Relaxed structures: PtNi3

Biaxial strain was applied to PtNi3 in the (001) plane. Positive strain is tensile. The atoms and the rest of the lattice relaxed, so that the only stress is the imposed one.

PtNi3 (Pm-3m), +0.5% biaxial strain in the (001) plane, spin-polarized, relaxed in r2SCAN:
{"group": "P4/mmm", "cell": {"a": 3.641, "c": 3.603}, "sites": [["Ni", "1c", 0.5, 0.5, 0], ["Ni", "2e", 0, 0.5, 0.5], ["Pt", "1a", 0, 0, 0]]}

PtNi3 (Pm-3m), +0.5% biaxial strain in the (001) plane, spin-polarized, relaxed in PBEsol:
{"group": "P4/mmm", "cell": {"a": 3.619, "c": 3.58}, "sites": [["Ni", "1c", 0.5, 0.5, 0], ["Ni", "2e", 0, 0.5, 0.5], ["Pt", "1a", 0, 0, 0]]}

PtNi3 (Pm-3m), +0.5% biaxial strain in the (001) plane, spin-polarized, relaxed in r2SCAN+rVV10:
{"group": "P4/mmm", "cell": {"a": 3.627, "c": 3.59}, "sites": [["Ni", "1c", 0.5, 0.5, 0], ["Ni", "2e", 0, 0.5, 0.5], ["Pt", "1a", 0, 0, 0]]}

PtNi3 (Pm-3m), +1% biaxial strain in the (001) plane, spin-polarized, relaxed in r2SCAN:
{"group": "P4/mmm", "cell": {"a": 3.659, "c": 3.583}, "sites": [["Ni", "1c", 0.5, 0.5, 0], ["Ni", "2e", 0, 0.5, 0.5], ["Pt", "1a", 0, 0, 0]]}

PtNi3 (Pm-3m), +1% biaxial strain in the (001) plane, spin-polarized, relaxed in PBEsol:
{"group": "P4/mmm", "cell": {"a": 3.637, "c": 3.558}, "sites": [["Ni", "1c", 0.5, 0.5, 0], ["Ni", "2e", 0, 0.5, 0.5], ["Pt", "1a", 0, 0, 0]]}

PtNi3 (Pm-3m), +1% biaxial strain in the (001) plane, spin-polarized, relaxed in r2SCAN+rVV10:
{"group": "P4/mmm", "cell": {"a": 3.645, "c": 3.57}, "sites": [["Ni", "1c", 0.5, 0.5, 0], ["Ni", "2e", 0, 0.5, 0.5], ["Pt", "1a", 0, 0, 0]]}

PtNi3 (Pm-3m), +1.5% biaxial strain in the (001) plane, spin-polarized, relaxed in r2SCAN:
{"group": "P4/mmm", "cell": {"a": 3.677, "c": 3.563}, "sites": [["Ni", "1c", 0.5, 0.5, 0], ["Ni", "2e", 0, 0.5, 0.5], ["Pt", "1a", 0, 0, 0]]}

PtNi3 (Pm-3m), +1.5% biaxial strain in the (001) plane, spin-polarized, relaxed in PBEsol:
{"group": "P4/mmm", "cell": {"a": 3.655, "c": 3.537}, "sites": [["Ni", "1c", 0.5, 0.5, 0], ["Ni", "2e", 0, 0.5, 0.5], ["Pt", "1a", 0, 0, 0]]}

PtNi3 (Pm-3m), +1.5% biaxial strain in the (001) plane, spin-polarized, relaxed in r2SCAN+rVV10:
{"group": "P4/mmm", "cell": {"a": 3.663, "c": 3.549}, "sites": [["Ni", "1c", 0.5, 0.5, 0], ["Ni", "2e", 0, 0.5, 0.5], ["Pt", "1a", 0, 0, 0]]}

PtNi3 (Pm-3m), +1.5% biaxial strain in the (001) plane, spin-polarized, relaxed in HSE06:
{"group": "P4/mmm", "cell": {"a": 3.756, "c": 3.624}, "sites": [["Ni", "1c", 0.5, 0.5, 0], ["Ni", "2e", 0, 0.5, 0.5], ["Pt", "1a", 0, 0, 0]]}

PtNi3 (Pm-3m), +1.5% biaxial strain in the (001) plane, other dimensions held, spin-polarized, relaxed in r2SCAN:
{"group": "P4/mmm", "cell": {"a": 3.677, "c": 3.623}, "sites": [["Ni", "1c", 0.5, 0.5, 0], ["Ni", "2e", 0, 0.5, 0.5], ["Pt", "1a", 0, 0, 0]]}

PtNi3 (Pm-3m), +1.5% biaxial strain in the (001) plane, other dimensions held, spin-polarized, relaxed in PBEsol:
{"group": "P4/mmm", "cell": {"a": 3.655, "c": 3.601}, "sites": [["Ni", "1c", 0.5, 0.5, 0], ["Ni", "2e", 0, 0.5, 0.5], ["Pt", "1a", 0, 0, 0]]}

PtNi3 (Pm-3m), +1.5% biaxial strain in the (001) plane, other dimensions held, spin-polarized, relaxed in r2SCAN+rVV10:
{"group": "P4/mmm", "cell": {"a": 3.663, "c": 3.609}, "sites": [["Ni", "1c", 0.5, 0.5, 0], ["Ni", "2e", 0, 0.5, 0.5], ["Pt", "1a", 0, 0, 0]]}
